Relaxed structures: In4BAs3Sb2

Biaxial strain was applied to In4BAs3Sb2 in the (11-20) plane. Positive strain is tensile. Indices refer to the conventional cell of the ordered crystal (R3m). The atoms and the rest of the lattice relaxed, so that the only stress is the imposed one.

In4BAs3Sb2 (R3m), relaxed in r2SCAN (VASP):
{"group": "R3m", "cell": {"a": 4.265, "c": 52.918}, "sites": [["As", "3a", 0, 0, 0.2497], ["As", "3a", 0, 0, 0.6502], ["As", "3a", 0, 0, 0.8492], ["B", "3a", 0, 0, 0.4009], ["In", "3a", 0, 0, 0.0011], ["In", "3a", 0, 0, 0.1999], ["In", "3a", 0, 0, 0.6004], ["In", "3a", 0, 0, 0.7998], ["Sb", "3a", 0, 0, 0.0548], ["Sb", "3a", 0, 0, 0.444]]}

In4BAs3Sb2 (R3m), relaxed in PBEsol (VASP):
{"group": "R3m", "cell": {"a": 4.239, "c": 52.801}, "sites": [["As", "3a", 0, 0, 0.2497], ["As", "3a", 0, 0, 0.6503], ["As", "3a", 0, 0, 0.8491], ["B", "3a", 0, 0, 0.4006], ["In", "3a", 0, 0, 0.0013], ["In", "3a", 0, 0, 0.2], ["In", "3a", 0, 0, 0.6006], ["In", "3a", 0, 0, 0.7998], ["Sb", "3a", 0, 0, 0.0549], ["Sb", "3a", 0, 0, 0.4436]]}

In4BAs3Sb2 (R3m), relaxed in BEEF-vdW (VASP):
{"group": "R3m", "cell": {"a": 4.339, "c": 53.875}, "sites": [["As", "3a", 0, 0, 0.151], ["As", "3a", 0, 0, 0.3496], ["As", "3a", 0, 0, 0.7503], ["B", "3a", 0, 0, 0.599], ["In", "3a", 0, 0, 0.2004], ["In", "3a", 0, 0, 0.3995], ["In", "3a", 0, 0, 0.8001], ["In", "3a", 0, 0, 0.9987], ["Sb", "3a", 0, 0, 0.5564], ["Sb", "3a", 0, 0, 0.9449]]}

In4BAs3Sb2 (R3m), +0.5% biaxial strain in the (11-20) plane, relaxed in r2SCAN (VASP):
{"group": "Cm", "cell": {"a": 7.426, "b": 4.246, "c": 17.899, "beta": 97.95}, "sites": [["As", "2a", 0.1499, 0, 0.4526], ["As", "2a", 0.2498, 0.5, 0.2511], ["As", "2a", 0.3497, 0, 0.0495], ["B", "2a", 0.099, 0.5, 0.7972], ["In", "2a", 0.2009, 0, 0.6006], ["In", "2a", 0.3002, 0.5, 0.4001], ["In", "2a", 0.4001, 0, 0.1986], ["In", "2a", 0.4998, 0.5, 0.9966], ["Sb", "2a", 0.0547, 0.5, 0.6681], ["Sb", "2a", 0.4458, 0.5, 0.8356]]}

In4BAs3Sb2 (R3m), +0.5% biaxial strain in the (11-20) plane, relaxed in PBEsol (VASP):
{"group": "Cm", "cell": {"a": 7.379, "b": 4.221, "c": 17.858, "beta": 97.92}, "sites": [["As", "2a", 0.1501, 0, 0.4529], ["As", "2a", 0.2498, 0.5, 0.2511], ["As", "2a", 0.3493, 0, 0.0491], ["B", "2a", 0.0993, 0.5, 0.798], ["In", "2a", 0.2009, 0, 0.6005], ["In", "2a", 0.3002, 0.5, 0.3999], ["In", "2a", 0.3999, 0, 0.1981], ["In", "2a", 0.4994, 0.5, 0.9959], ["Sb", "2a", 0.0558, 0.5, 0.6692], ["Sb", "2a", 0.4454, 0.5, 0.8352]]}

In4BAs3Sb2 (R3m), +0.5% biaxial strain in the (11-20) plane, relaxed in BEEF-vdW (VASP):
{"group": "Cm", "cell": {"a": 7.553, "b": 4.322, "c": 18.223, "beta": 97.94}, "sites": [["As", "2a", 0.1501, 0, 0.4531], ["As", "2a", 0.2499, 0.5, 0.2511], ["As", "2a", 0.3499, 0, 0.049], ["B", "2a", 0.0983, 0.5, 0.7968], ["In", "2a", 0.2007, 0, 0.6012], ["In", "2a", 0.3002, 0.5, 0.4003], ["In", "2a", 0.4, 0, 0.1984], ["In", "2a", 0.5, 0.5, 0.9961], ["Sb", "2a", 0.0554, 0.5, 0.6692], ["Sb", "2a", 0.4454, 0.5, 0.8347]]}

In4BAs3Sb2 (R3m), +1% biaxial strain in the (11-20) plane, relaxed in r2SCAN (VASP):
{"group": "Cm", "cell": {"a": 7.462, "b": 4.232, "c": 17.988, "beta": 97.95}, "sites": [["As", "2a", 0.1491, 0, 0.4528], ["As", "2a", 0.2494, 0.5, 0.2512], ["As", "2a", 0.3497, 0, 0.0496], ["B", "2a", 0.0982, 0.5, 0.797], ["In", "2a", 0.0006, 0, 0.9965], ["In", "2a", 0.2016, 0, 0.6006], ["In", "2a", 0.3003, 0.5, 0.4001], ["In", "2a", 0.4006, 0, 0.1985], ["Sb", "2a", 0.0544, 0.5, 0.6682], ["Sb", "2a", 0.4461, 0.5, 0.8356]]}

In4BAs3Sb2 (R3m), +1% biaxial strain in the (11-20) plane, relaxed in PBEsol (VASP):
{"group": "Cm", "cell": {"a": 7.415, "b": 4.206, "c": 17.947, "beta": 97.92}, "sites": [["As", "2a", 0.1493, 0, 0.4531], ["As", "2a", 0.2494, 0.5, 0.2512], ["As", "2a", 0.3493, 0, 0.0492], ["B", "2a", 0.0987, 0.5, 0.7978], ["In", "2a", 0.0002, 0, 0.9958], ["In", "2a", 0.2012, 0, 0.6005], ["In", "2a", 0.3003, 0.5, 0.3998], ["In", "2a", 0.4005, 0, 0.198], ["Sb", "2a", 0.0552, 0.5, 0.6693], ["Sb", "2a", 0.4458, 0.5, 0.8352]]}

In4BAs3Sb2 (R3m), +1% biaxial strain in the (11-20) plane, relaxed in BEEF-vdW (VASP):
{"group": "Cm", "cell": {"a": 7.59, "b": 4.308, "c": 18.313, "beta": 97.94}, "sites": [["As", "2a", 0.1495, 0, 0.4533], ["As", "2a", 0.2498, 0.5, 0.2512], ["As", "2a", 0.3501, 0, 0.0491], ["B", "2a", 0.0971, 0.5, 0.7966], ["In", "2a", 0.0009, 0, 0.996], ["In", "2a", 0.201, 0, 0.6012], ["In", "2a", 0.3003, 0.5, 0.4002], ["In", "2a", 0.4007, 0, 0.1984], ["Sb", "2a", 0.0548, 0.5, 0.6693], ["Sb", "2a", 0.4457, 0.5, 0.8347]]}

In4BAs3Sb2 (R3m), +1.5% biaxial strain in the (11-20) plane, relaxed in r2SCAN (VASP):
{"group": "Cm", "cell": {"a": 7.499, "b": 4.218, "c": 18.077, "beta": 97.95}, "sites": [["As", "2a", 0.1485, 0, 0.453], ["As", "2a", 0.2493, 0.5, 0.2514], ["As", "2a", 0.3499, 0, 0.0497], ["B", "2a", 0.0971, 0.5, 0.7967], ["In", "2a", 0.0016, 0, 0.9964], ["In", "2a", 0.2019, 0, 0.6005], ["In", "2a", 0.3005, 0.5, 0.4], ["In", "2a", 0.4012, 0, 0.1984], ["Sb", "2a", 0.0537, 0.5, 0.6682], ["Sb", "2a", 0.4463, 0.5, 0.8355]]}

In4BAs3Sb2 (R3m), +1.5% biaxial strain in the (11-20) plane, relaxed in PBEsol (VASP):
{"group": "Cm", "cell": {"a": 7.452, "b": 4.191, "c": 18.036, "beta": 97.92}, "sites": [["As", "2a", 0.1486, 0, 0.4533], ["As", "2a", 0.2491, 0.5, 0.2514], ["As", "2a", 0.3494, 0, 0.0494], ["B", "2a", 0.0981, 0.5, 0.7975], ["In", "2a", 0.0012, 0, 0.9957], ["In", "2a", 0.2014, 0, 0.6004], ["In", "2a", 0.3004, 0.5, 0.3997], ["In", "2a", 0.4011, 0, 0.1979], ["Sb", "2a", 0.0544, 0.5, 0.6694], ["Sb", "2a", 0.4464, 0.5, 0.8352]]}

In4BAs3Sb2 (R3m), +1.5% biaxial strain in the (11-20) plane, relaxed in BEEF-vdW (VASP):
{"group": "Cm", "cell": {"a": 7.628, "b": 4.293, "c": 18.404, "beta": 97.94}, "sites": [["As", "2a", 0.1489, 0, 0.4535], ["As", "2a", 0.2497, 0.5, 0.2514], ["As", "2a", 0.3503, 0, 0.0492], ["B", "2a", 0.0958, 0.5, 0.7963], ["In", "2a", 0.002, 0, 0.9959], ["In", "2a", 0.2011, 0, 0.6011], ["In", "2a", 0.3006, 0.5, 0.4002], ["In", "2a", 0.4014, 0, 0.1983], ["Sb", "2a", 0.0541, 0.5, 0.6695], ["Sb", "2a", 0.4462, 0.5, 0.8347]]}

In4BAs3Sb2 (R3m), +1.5% biaxial strain in the (11-20) plane, other dimensions held, relaxed in r2SCAN (VASP):
{"group": "Cm", "cell": {"a": 7.499, "b": 4.266, "c": 18.077, "beta": 97.95}, "sites": [["As", "2a", 0.1497, 0, 0.4529], ["As", "2a", 0.2496, 0.5, 0.2512], ["As", "2a", 0.3499, 0, 0.0496], ["B", "2a", 0.098, 0.5, 0.7965], ["In", "2a", 0.0005, 0, 0.9967], ["In", "2a", 0.2011, 0, 0.6008], ["In", "2a", 0.3005, 0.5, 0.4002], ["In", "2a", 0.4004, 0, 0.1987], ["Sb", "2a", 0.0543, 0.5, 0.6679], ["Sb", "2a", 0.446, 0.5, 0.8354]]}

In4BAs3Sb2 (R3m), +1.5% biaxial strain in the (11-20) plane, other dimensions held, relaxed in PBEsol (VASP):
{"group": "Cm", "cell": {"a": 7.452, "b": 4.239, "c": 18.036, "beta": 97.92}, "sites": [["As", "2a", 0.1497, 0, 0.4531], ["As", "2a", 0.2494, 0.5, 0.2512], ["As", "2a", 0.3495, 0, 0.0493], ["B", "2a", 0.0986, 0.5, 0.7973], ["In", "2a", 0.0001, 0, 0.996], ["In", "2a", 0.201, 0, 0.6007], ["In", "2a", 0.3004, 0.5, 0.4], ["In", "2a", 0.4002, 0, 0.1982], ["Sb", "2a", 0.0553, 0.5, 0.6691], ["Sb", "2a", 0.4458, 0.5, 0.8351]]}

In4BAs3Sb2 (R3m), +1.5% biaxial strain in the (11-20) plane, other dimensions held, relaxed in BEEF-vdW (VASP):
{"group": "Cm", "cell": {"a": 7.628, "b": 4.339, "c": 18.404, "beta": 97.94}, "sites": [["As", "2a", 0.1499, 0, 0.4533], ["As", "2a", 0.2498, 0.5, 0.2513], ["As", "2a", 0.3502, 0, 0.0491], ["B", "2a", 0.0969, 0.5, 0.7961], ["In", "2a", 0.0008, 0, 0.9962], ["In", "2a", 0.2007, 0, 0.6013], ["In", "2a", 0.3005, 0.5, 0.4004], ["In", "2a", 0.4005, 0, 0.1985], ["Sb", "2a", 0.0549, 0.5, 0.6691], ["Sb", "2a", 0.4456, 0.5, 0.8345]]}
